Relaxed structures: Mo3S4Se2

In a sheet of Mo3S4Se2, one S atom in 12 (site 3 of 4) was replaced by Cl or I. All runs used one cell of 27 atoms, in which the atoms and the in-plane lattice relaxed.

A sheet of Mo3S4Se2, relaxed in PBE:
27
Lattice="7.3142 6.3417 0 -9.1467 3.1708 0 0 0 16.2901" pbc="T T F"
S 0.604 1.761 6.545
S -2.435 2.819 6.539
S -5.489 3.875 6.493
S 3.047 3.875 6.493
S -0.007 4.931 6.545
S -3.046 5.99 6.539
S 5.49 5.99 6.539
S 2.436 7.046 6.493
S -0.618 8.102 6.545
Mo 0.001 0 8.085
Mo -6.079 2.117 8.054
Mo -0.61 3.171 8.085
Mo -3.68 4.224 8.06
Mo 4.856 4.224 8.06
Mo -6.69 5.288 8.054
Mo 1.846 5.288 8.054
Mo -1.22 6.342 8.085
Mo 4.245 7.395 8.06
S -5.491 3.875 9.599
S 3.045 3.875 9.599
S 2.434 7.046 9.599
Se 0.639 1.767 9.789
Se -2.466 2.813 9.782
Se 0.028 4.938 9.789
Se -3.077 5.984 9.782
Se 5.459 5.984 9.782
Se -0.583 8.109 9.789

Cl substituting for S (site 3 of 4) in a sheet of Mo3S4Se2, 1 in 12, spin-polarized, relaxed in PBE:
27
Lattice="7.338 6.3514 0 -9.1723 3.171 0 0 0 16.2901" pbc="T T F"
S 0.64 1.769 6.542
S -2.411 2.808 6.495
S 3.042 3.867 6.505
S 0.007 4.939 6.537
S -3.03 6.02 6.495
S 5.513 6 6.532
S 2.427 7.063 6.505
S -0.583 8.117 6.542
S -5.497 3.879 6.55
Mo -3.618 4.241 7.972
Mo 4.875 4.224 8.046
Mo 4.261 7.412 8.046
Mo 2.454 2.13 8.086
Mo -9.158 3.174 8.074
Mo -0.605 3.169 8.067
Mo 1.851 5.294 8.059
Mo -1.219 6.355 8.067
Mo 1.235 8.456 8.086
S 3.064 3.898 9.6
S 2.459 7.042 9.6
Se 0.608 1.776 9.787
Se -2.478 2.83 9.754
Cl -5.639 3.852 9.813
Se 0.019 4.941 9.776
Se -3.084 5.974 9.754
Se 5.479 5.993 9.761
Se -0.61 8.1 9.787

I substituting for S (site 3 of 4) in a sheet of Mo3S4Se2, 1 in 12, spin-polarized, relaxed in PBE:
27
Lattice="7.3695 6.3783 0 -9.2116 3.1842 0 0 0 16.2901" pbc="T T F"
S 0.643 1.77 6.527
S -2.44 2.822 6.489
S 3.064 3.878 6.487
S 0.006 4.96 6.5
S -3.059 6.036 6.489
S 5.534 6.025 6.519
S 2.444 7.101 6.487
S -0.587 8.158 6.527
S -5.528 3.894 6.599
Mo -0.609 3.186 8.032
Mo 4.896 4.246 8.031
Mo -3.626 4.26 7.995
Mo 1.859 5.317 8.02
Mo -1.224 6.378 8.032
Mo 4.28 7.439 8.031
Mo 2.444 2.158 8.09
Mo -9.204 3.186 8.061
Mo 1.228 8.467 8.09
S 3.067 3.943 9.576
S 2.47 7.041 9.576
Se -2.452 2.83 9.734
Se 0.022 4.963 9.735
Se -3.067 6.024 9.734
Se 5.501 6.018 9.745
Se 0.578 1.791 9.766
Se -0.64 8.115 9.766
I -5.597 3.881 10.201
